Relaxed structures: Ru2NiAl

Hydrostatic pressure was applied to Ru2NiAl. The atoms and the lattice relaxed at each pressure.

Ru2NiAl (Fm-3m), at 2 GPa, relaxed in PBEsol (VASP):
{"group": "Fm-3m", "cell": {"a": 5.846}, "sites": [["Al", "4a", 0, 0, 0], ["Ni", "4b", 0, 0, 0.5], ["Ru", "8c", 0.25, 0.25, 0.25]]}

Ru2NiAl (Fm-3m), at 4 GPa, relaxed in PBEsol (VASP):
{"group": "Fm-3m", "cell": {"a": 5.831}, "sites": [["Al", "4a", 0, 0, 0], ["Ni", "4b", 0, 0, 0.5], ["Ru", "8c", 0.25, 0.25, 0.25]]}

Ru2NiAl (Fm-3m), at 6 GPa, relaxed in PBEsol (VASP):
{"group": "Fm-3m", "cell": {"a": 5.817}, "sites": [["Al", "4a", 0, 0, 0], ["Ni", "4b", 0, 0, 0.5], ["Ru", "8c", 0.25, 0.25, 0.25]]}

Ru2NiAl (Fm-3m), at 8 GPa, relaxed in PBEsol (VASP):
{"group": "Fm-3m", "cell": {"a": 5.803}, "sites": [["Al", "4a", 0, 0, 0], ["Ni", "4b", 0, 0, 0.5], ["Ru", "8c", 0.25, 0.25, 0.25]]}
